Ca4AsSbO (I4mm)

The starting structure is that of Ca4As2O (I4/mmm), with half of the As replaced by Sb in one ordered arrangement.

Quantum ESPRESSO relaxed the cell in PBEsol, with GBRV 1.5 ultrasoft PBEsol pseudopotentials, cutoffs of 40 Ry for the orbitals and 320 Ry for the density, and Gaussian smearing of 0.02 eV. That geometry also served for the hybrid HSE06 (VASP). A copy was also relaxed with the machine-learned potential SevenNet-0+D3(BJ).

Computing times, on virtual CPUs of a shared server
Method | k-points | One run
PBEsol (Quantum ESPRESSO) | 5×5×5 | 1.9 min on 2 CPUs
HSE06 (VASP) | 3×3×3 | not given
SevenNet-0+D3(BJ) | n/a | under 1 s on 1 CPU
One run is the wall time to compute the 7-atom cell from scratch, at fixed geometry with those k-points, plus any analysis of its bands, orbitals and charges, which differs between methods.

Spin-orbit coupling is left out of the properties listed below, though the crystal holds Sb.

Property | Method and value
Band gap (eV) | PBEsol gives 1.04, HSE06 gives 1.86
Formation energy (eV/atom) | PBEsol gives −1.727, SevenNet-0+D3(BJ) gives −1.766
Volume per atom (Å³) | PBEsol gives 23.67, SevenNet-0+D3(BJ) gives 23.54
Bulk modulus (GPa) | PBEsol gives 54, SevenNet-0+D3(BJ) gives 52
Harmonic-mean electron mass (m_e) | PBEsol gives 0.231
Harmonic-mean hole mass (m_e) | PBEsol gives 0.29
Shear modulus (GPa) | PBEsol gives 37, SevenNet-0+D3(BJ) gives 23
Debye temperature from elasticity (K) | PBEsol gives 363, SevenNet-0+D3(BJ) gives 289

In PBEsol the gap is indirect; the valence edge is mainly Sb p and As p; the conduction edge is mainly Ca d.

At 0 K, PBEsol finds no imaginary vibration at the zone centre.

{"space_group": "I4mm (No. 107)", "abc_angstrom": [4.556, 4.556, 15.968], "angles": [90, 90, 90], "sites": [["O", "2a", 0, 0, 0.4837], ["Ca", "2a", 0, 0, 0.3371], ["Ca", "2a", 0, 0, 0.6824], ["Ca", "4b", 0, 0.5, 0.4956], ["As", "2a", 0, 0, 0.8657], ["Sb", "2a", 0, 0, 0.1399]]}